Relaxed structures: Be2HgZnTeSe3

Biaxial strain was applied to Be2HgZnTeSe3 in the (001) plane. Positive strain is tensile. Indices refer to the conventional cell of the ordered crystal (Cm). The atoms and the rest of the lattice relaxed, so that the only stress is the imposed one.

Be2HgZnTeSe3 (Cm), -1.6% biaxial strain in the (001) plane, relaxed in r2SCAN (VASP):
{"group": "Cm", "cell": {"a": 27.191, "b": 3.914, "c": 6.951, "beta": 103.53}, "sites": [["Be", "2a", 0.1275, 0, 0.8068], ["Be", "2a", 0.1331, 0.5, 0.3014], ["Be", "2a", 0.2436, 0, 0.5595], ["Be", "2a", 0.2491, 0.5, 0.0979], ["Hg", "2a", 0.0054, 0.5, 0.846], ["Hg", "2a", 0.0116, 0, 0.3305], ["Se", "2a", 0.1044, 0.5, 0.948], ["Se", "2a", 0.1086, 0, 0.4456], ["Se", "2a", 0.2179, 0.5, 0.3802], ["Se", "2a", 0.3332, 0.5, 0.1713], ["Se", "2a", 0.4584, 0, 0.131], ["Se", "2a", 0.4635, 0.5, 0.617], ["Te", "2a", 0.2187, 0, 0.887], ["Te", "2a", 0.3342, 0, 0.6648], ["Zn", "2a", 0.3671, 0, 0.0429], ["Zn", "2a", 0.3737, 0.5, 0.52]]}

Be2HgZnTeSe3 (Cm), -1.6% biaxial strain in the (001) plane, relaxed in PBEsol (VASP):
{"group": "Cm", "cell": {"a": 26.994, "b": 3.888, "c": 6.904, "beta": 103.54}, "sites": [["Be", "2a", 0.1272, 0, 0.805], ["Be", "2a", 0.1328, 0.5, 0.3001], ["Be", "2a", 0.243, 0, 0.5585], ["Be", "2a", 0.2487, 0.5, 0.0973], ["Hg", "2a", 0.0055, 0.5, 0.849], ["Hg", "2a", 0.0119, 0, 0.3328], ["Se", "2a", 0.1047, 0.5, 0.9481], ["Se", "2a", 0.1092, 0, 0.4464], ["Se", "2a", 0.218, 0.5, 0.3796], ["Se", "2a", 0.3331, 0.5, 0.1703], ["Se", "2a", 0.4586, 0, 0.134], ["Se", "2a", 0.464, 0.5, 0.619], ["Te", "2a", 0.2188, 0, 0.8864], ["Te", "2a", 0.3338, 0, 0.6633], ["Zn", "2a", 0.367, 0, 0.0412], ["Zn", "2a", 0.3738, 0.5, 0.5191]]}

Be2HgZnTeSe3 (Cm), -0.8% biaxial strain in the (001) plane, relaxed in r2SCAN (VASP):
{"group": "Cm", "cell": {"a": 27.412, "b": 3.946, "c": 6.911, "beta": 103.93}, "sites": [["Be", "2a", 0.1277, 0, 0.8027], ["Be", "2a", 0.1332, 0.5, 0.2981], ["Be", "2a", 0.2436, 0, 0.5601], ["Be", "2a", 0.2493, 0.5, 0.0984], ["Hg", "2a", 0.0057, 0.5, 0.8488], ["Hg", "2a", 0.0114, 0, 0.3338], ["Se", "2a", 0.1044, 0.5, 0.9441], ["Se", "2a", 0.1084, 0, 0.4421], ["Se", "2a", 0.2178, 0.5, 0.3805], ["Se", "2a", 0.3332, 0.5, 0.1698], ["Se", "2a", 0.4584, 0, 0.1339], ["Se", "2a", 0.4633, 0.5, 0.6207], ["Te", "2a", 0.2187, 0, 0.8876], ["Te", "2a", 0.334, 0, 0.6632], ["Zn", "2a", 0.3673, 0, 0.0444], ["Zn", "2a", 0.3737, 0.5, 0.5218]]}

Be2HgZnTeSe3 (Cm), -0.8% biaxial strain in the (001) plane, relaxed in PBEsol (VASP):
{"group": "Cm", "cell": {"a": 27.213, "b": 3.92, "c": 6.865, "beta": 103.96}, "sites": [["Be", "2a", 0.1274, 0, 0.8015], ["Be", "2a", 0.1329, 0.5, 0.2972], ["Be", "2a", 0.243, 0, 0.5592], ["Be", "2a", 0.249, 0.5, 0.0981], ["Hg", "2a", 0.0058, 0.5, 0.8498], ["Hg", "2a", 0.0117, 0, 0.3337], ["Se", "2a", 0.1046, 0.5, 0.944], ["Se", "2a", 0.1089, 0, 0.4425], ["Se", "2a", 0.2178, 0.5, 0.3803], ["Se", "2a", 0.3331, 0.5, 0.1702], ["Se", "2a", 0.4586, 0, 0.1352], ["Se", "2a", 0.4638, 0.5, 0.6209], ["Te", "2a", 0.2187, 0, 0.8873], ["Te", "2a", 0.3337, 0, 0.6631], ["Zn", "2a", 0.3671, 0, 0.0443], ["Zn", "2a", 0.3738, 0.5, 0.5228]]}

Be2HgZnTeSe3 (Cm), +0.8% biaxial strain in the (001) plane, relaxed in r2SCAN (VASP):
{"group": "Cm", "cell": {"a": 27.714, "b": 4.009, "c": 6.841, "beta": 103.69}, "sites": [["Be", "2a", 0.2504, 0, 0.6007], ["Be", "2a", 0.2562, 0.5, 0.0744], ["Be", "2a", 0.3667, 0, 0.0252], ["Be", "2a", 0.372, 0.5, 0.5393], ["Hg", "2a", 0.489, 0.5, 0.3129], ["Hg", "2a", 0.4939, 0, 0.8364], ["Se", "2a", 0.0371, 0, 0.6977], ["Se", "2a", 0.0414, 0.5, 0.2183], ["Se", "2a", 0.1668, 0, 0.5039], ["Se", "2a", 0.2823, 0, 0.9463], ["Se", "2a", 0.3921, 0.5, 0.2194], ["Se", "2a", 0.3956, 0, 0.7277], ["Te", "2a", 0.1661, 0.5, 0.9964], ["Te", "2a", 0.2814, 0.5, 0.4518], ["Zn", "2a", 0.1266, 0, 0.7826], ["Zn", "2a", 0.1323, 0.5, 0.3169]]}

Be2HgZnTeSe3 (Cm), +0.8% biaxial strain in the (001) plane, relaxed in PBEsol (VASP):
{"group": "Cm", "cell": {"a": 27.515, "b": 3.983, "c": 6.792, "beta": 103.7}, "sites": [["Be", "2a", 0.1277, 0, 0.4596], ["Be", "2a", 0.1331, 0.5, 0.9736], ["Be", "2a", 0.2432, 0, 0.9253], ["Be", "2a", 0.2492, 0.5, 0.3986], ["Hg", "2a", 0.0062, 0.5, 0.1627], ["Hg", "2a", 0.0114, 0, 0.688], ["Se", "2a", 0.1045, 0.5, 0.2721], ["Se", "2a", 0.1083, 0, 0.7807], ["Se", "2a", 0.2177, 0.5, 0.0532], ["Se", "2a", 0.333, 0.5, 0.4967], ["Se", "2a", 0.4588, 0, 0.7809], ["Se", "2a", 0.4634, 0.5, 0.3033], ["Te", "2a", 0.2186, 0, 0.5479], ["Te", "2a", 0.3336, 0, 0.0045], ["Zn", "2a", 0.3676, 0, 0.6843], ["Zn", "2a", 0.3737, 0.5, 0.2186]]}

Be2HgZnTeSe3 (Cm), +1.6% biaxial strain in the (001) plane, relaxed in r2SCAN (VASP):
{"group": "Cm", "cell": {"a": 27.8, "b": 4.041, "c": 6.808, "beta": 102.98}, "sites": [["Be", "2a", 0.2503, 0, 0.6014], ["Be", "2a", 0.2561, 0.5, 0.0752], ["Be", "2a", 0.3666, 0, 0.0231], ["Be", "2a", 0.3718, 0.5, 0.5367], ["Hg", "2a", 0.4892, 0.5, 0.3141], ["Hg", "2a", 0.4938, 0, 0.8371], ["Se", "2a", 0.0372, 0, 0.7], ["Se", "2a", 0.0414, 0.5, 0.22], ["Se", "2a", 0.1668, 0, 0.5026], ["Se", "2a", 0.2824, 0, 0.9473], ["Se", "2a", 0.3924, 0.5, 0.2175], ["Se", "2a", 0.3957, 0, 0.7254], ["Te", "2a", 0.1662, 0.5, 0.9949], ["Te", "2a", 0.2814, 0.5, 0.4528], ["Zn", "2a", 0.1265, 0, 0.7839], ["Zn", "2a", 0.1323, 0.5, 0.3181]]}

Be2HgZnTeSe3 (Cm), +1.6% biaxial strain in the (001) plane, relaxed in PBEsol (VASP):
{"group": "Cm", "cell": {"a": 27.589, "b": 4.015, "c": 6.758, "beta": 102.94}, "sites": [["Be", "2a", 0.2506, 0, 0.6021], ["Be", "2a", 0.2567, 0.5, 0.0755], ["Be", "2a", 0.3669, 0, 0.0242], ["Be", "2a", 0.3721, 0.5, 0.5378], ["Hg", "2a", 0.4888, 0.5, 0.3119], ["Hg", "2a", 0.4937, 0, 0.8363], ["Se", "2a", 0.0367, 0, 0.6979], ["Se", "2a", 0.0411, 0.5, 0.2194], ["Se", "2a", 0.167, 0, 0.5031], ["Se", "2a", 0.2824, 0, 0.9478], ["Se", "2a", 0.392, 0.5, 0.217], ["Se", "2a", 0.3956, 0, 0.725], ["Te", "2a", 0.1665, 0.5, 0.9954], ["Te", "2a", 0.2814, 0.5, 0.4533], ["Zn", "2a", 0.1262, 0, 0.7849], ["Zn", "2a", 0.1323, 0.5, 0.3184]]}

Be2HgZnTeSe3 (Cm), +1.6% biaxial strain in the (001) plane, other dimensions held, relaxed in r2SCAN (VASP):
{"group": "Cm", "cell": {"a": 27.992, "b": 4.041, "c": 6.883, "beta": 103.88}, "sites": [["Be", "2a", 0.2503, 0, 0.6002], ["Be", "2a", 0.256, 0.5, 0.0743], ["Be", "2a", 0.3666, 0, 0.0253], ["Be", "2a", 0.3718, 0.5, 0.5394], ["Hg", "2a", 0.4894, 0.5, 0.3136], ["Hg", "2a", 0.4942, 0, 0.8359], ["Se", "2a", 0.0372, 0, 0.6988], ["Se", "2a", 0.0412, 0.5, 0.2185], ["Se", "2a", 0.1666, 0, 0.5034], ["Se", "2a", 0.2824, 0, 0.9462], ["Se", "2a", 0.3924, 0.5, 0.2203], ["Se", "2a", 0.3958, 0, 0.7285], ["Te", "2a", 0.166, 0.5, 0.9957], ["Te", "2a", 0.2814, 0.5, 0.4519], ["Zn", "2a", 0.1265, 0, 0.782], ["Zn", "2a", 0.1323, 0.5, 0.3159]]}

Be2HgZnTeSe3 (Cm), +1.6% biaxial strain in the (001) plane, other dimensions held, relaxed in PBEsol (VASP):
{"group": "Cm", "cell": {"a": 27.777, "b": 4.015, "c": 6.834, "beta": 103.84}, "sites": [["Be", "2a", 0.2505, 0, 0.6008], ["Be", "2a", 0.2565, 0.5, 0.0746], ["Be", "2a", 0.3669, 0, 0.0266], ["Be", "2a", 0.3721, 0.5, 0.5405], ["Hg", "2a", 0.4891, 0.5, 0.3136], ["Hg", "2a", 0.4941, 0, 0.8364], ["Se", "2a", 0.0368, 0, 0.6981], ["Se", "2a", 0.0409, 0.5, 0.2187], ["Se", "2a", 0.1667, 0, 0.5024], ["Se", "2a", 0.2824, 0, 0.9467], ["Se", "2a", 0.3921, 0.5, 0.2204], ["Se", "2a", 0.3957, 0, 0.7286], ["Te", "2a", 0.1663, 0.5, 0.995], ["Te", "2a", 0.2813, 0.5, 0.4523], ["Zn", "2a", 0.1265, 0, 0.781], ["Zn", "2a", 0.1322, 0.5, 0.3145]]}
